Relaxed structures: BaYb2NiO5

A uniaxial stress strained BaYb2NiO5 along [001]. Positive strain is tensile. The atoms and the rest of the lattice relaxed, so that the only stress is the imposed one.

BaYb2NiO5 (Immm), spin-polarized, relaxed in HSE06 (VASP):
{"group": "Immm", "cell": {"a": 3.729, "b": 5.658, "c": 11.13}, "sites": [["Ba", "2a", 0, 0, 0], ["Ni", "2c", 0, 0, 0.5], ["O", "2d", 0, 0.5, 0], ["O", "8l", 0, 0.2392, 0.348], ["Yb", "4j", 0, 0.5, 0.2031]]}

BaYb2NiO5 (Immm), spin-polarized, relaxed in r2SCAN (VASP):
{"group": "Immm", "cell": {"a": 3.73, "b": 5.665, "c": 11.13}, "sites": [["Ba", "2a", 0, 0, 0], ["Ni", "2c", 0, 0, 0.5], ["O", "2d", 0, 0.5, 0], ["O", "8l", 0, 0.239, 0.3481], ["Yb", "4j", 0, 0.5, 0.2029]]}

BaYb2NiO5 (Immm), -0.75% uniaxial strain along [001], spin-polarized, relaxed in HSE06 (VASP):
{"group": "Immm", "cell": {"a": 3.739, "b": 5.665, "c": 11.046}, "sites": [["Ba", "2a", 0, 0, 0], ["Ni", "2c", 0, 0, 0.5], ["O", "2d", 0, 0.5, 0], ["O", "8l", 0, 0.2389, 0.3482], ["Yb", "4j", 0, 0.5, 0.2033]]}

BaYb2NiO5 (Immm), -0.75% uniaxial strain along [001], spin-polarized, relaxed in PBEsol (VASP) (doubtful):
{"group": "Immm", "cell": {"a": 3.69, "b": 5.624, "c": 11.0}, "sites": [["Ba", "2a", 0, 0, 0], ["Ni", "2c", 0, 0, 0.5], ["O", "2d", 0, 0.5, 0], ["O", "8l", 0, 0.2385, 0.3491], ["Yb", "4j", 0, 0.5, 0.2023]]}

BaYb2NiO5 (Immm), -0.75% uniaxial strain along [001], spin-polarized, relaxed in r2SCAN (VASP):
{"group": "Immm", "cell": {"a": 3.741, "b": 5.673, "c": 11.046}, "sites": [["Ba", "2a", 0, 0, 0], ["Ni", "2c", 0, 0, 0.5], ["O", "2d", 0, 0.5, 0], ["O", "8l", 0, 0.2387, 0.3483], ["Yb", "4j", 0, 0.5, 0.203]]}

BaYb2NiO5 (Immm), +0.75% uniaxial strain along [001], spin-polarized, relaxed in HSE06 (VASP):
{"group": "Immm", "cell": {"a": 3.719, "b": 5.651, "c": 11.213}, "sites": [["Ba", "2a", 0, 0, 0], ["Ni", "2c", 0, 0, 0.5], ["O", "2d", 0, 0.5, 0], ["O", "8l", 0, 0.2396, 0.3478], ["Yb", "4j", 0, 0.5, 0.203]]}

BaYb2NiO5 (Immm), +0.75% uniaxial strain along [001], spin-polarized, relaxed in PBEsol (VASP) (doubtful):
{"group": "Immm", "cell": {"a": 3.668, "b": 5.609, "c": 11.166}, "sites": [["Ba", "2a", 0, 0, 0], ["Ni", "2c", 0, 0, 0.5], ["O", "2d", 0, 0.5, 0], ["O", "8l", 0, 0.2393, 0.3487], ["Yb", "4j", 0, 0.5, 0.2019]]}

BaYb2NiO5 (Immm), +0.75% uniaxial strain along [001], spin-polarized, relaxed in r2SCAN (VASP):
{"group": "Immm", "cell": {"a": 3.72, "b": 5.657, "c": 11.213}, "sites": [["Ba", "2a", 0, 0, 0], ["Ni", "2c", 0, 0, 0.5], ["O", "2d", 0, 0.5, 0], ["O", "8l", 0, 0.2394, 0.3479], ["Yb", "4j", 0, 0.5, 0.2027]]}

BaYb2NiO5 (Immm), +1.5% uniaxial strain along [001], spin-polarized, relaxed in HSE06 (VASP):
{"group": "Immm", "cell": {"a": 3.709, "b": 5.644, "c": 11.297}, "sites": [["Ba", "2a", 0, 0, 0], ["Ni", "2c", 0, 0, 0.5], ["O", "2d", 0, 0.5, 0], ["O", "8l", 0, 0.2398, 0.3476], ["Yb", "4j", 0, 0.5, 0.2029]]}

BaYb2NiO5 (Immm), +1.5% uniaxial strain along [001], spin-polarized, relaxed in PBEsol (VASP) (doubtful):
{"group": "Immm", "cell": {"a": 3.658, "b": 5.602, "c": 11.249}, "sites": [["Ba", "2a", 0, 0, 0], ["Ni", "2c", 0, 0, 0.5], ["O", "2d", 0, 0.5, 0], ["O", "8l", 0, 0.2397, 0.3485], ["Yb", "4j", 0, 0.5, 0.2017]]}

BaYb2NiO5 (Immm), +1.5% uniaxial strain along [001], spin-polarized, relaxed in r2SCAN (VASP):
{"group": "Immm", "cell": {"a": 3.71, "b": 5.65, "c": 11.297}, "sites": [["Ba", "2a", 0, 0, 0], ["Ni", "2c", 0, 0, 0.5], ["O", "2d", 0, 0.5, 0], ["O", "8l", 0, 0.2397, 0.3477], ["Yb", "4j", 0, 0.5, 0.2026]]}

BaYb2NiO5 (Immm), +1.5% uniaxial strain along [001], other dimensions held, spin-polarized, relaxed in HSE06 (VASP):
{"group": "Immm", "cell": {"a": 3.729, "b": 5.658, "c": 11.297}, "sites": [["Ba", "2a", 0, 0, 0], ["Ni", "2c", 0, 0, 0.5], ["O", "2d", 0, 0.5, 0], ["O", "8l", 0, 0.2395, 0.3475], ["Yb", "4j", 0, 0.5, 0.2031]]}

BaYb2NiO5 (Immm), +1.5% uniaxial strain along [001], other dimensions held, spin-polarized, relaxed in PBEsol (VASP) (doubtful):
{"group": "Immm", "cell": {"a": 3.679, "b": 5.616, "c": 11.249}, "sites": [["Ba", "2a", 0, 0, 0], ["Ni", "2c", 0, 0, 0.5], ["O", "2d", 0, 0.5, 0], ["O", "8l", 0, 0.2393, 0.3483], ["Yb", "4j", 0, 0.5, 0.2018]]}

BaYb2NiO5 (Immm), +1.5% uniaxial strain along [001], other dimensions held, spin-polarized, relaxed in r2SCAN (VASP):
{"group": "Immm", "cell": {"a": 3.73, "b": 5.665, "c": 11.297}, "sites": [["Ba", "2a", 0, 0, 0], ["Ni", "2c", 0, 0, 0.5], ["O", "2d", 0, 0.5, 0], ["O", "8l", 0, 0.2393, 0.3476], ["Yb", "4j", 0, 0.5, 0.2027]]}
